Relaxed structures: K3W4O12

In K3W4O12 at 8 GPa, every O atom was replaced by N or S. Each began in the structure of K3W4O12, and the atoms and the lattice relaxed at 8 GPa within its symmetry.

K3W4N12 (Im-3m), at 8 GPa, relaxed in PBEsol:
{"group": "Im-3m", "cell": {"a": 7.868}, "sites": [["K", "6b", 0, 0, 0.5], ["N", "24h", 0, 0.2498, 0.2498], ["W", "8c", 0.25, 0.25, 0.25]]}

K3W4S12 (Im-3m), at 8 GPa, relaxed in PBEsol:
{"group": "Im-3m", "cell": {"a": 9.178}, "sites": [["K", "6b", 0, 0, 0.5], ["S", "24h", 0, 0.2489, 0.2489], ["W", "8c", 0.25, 0.25, 0.25]]}
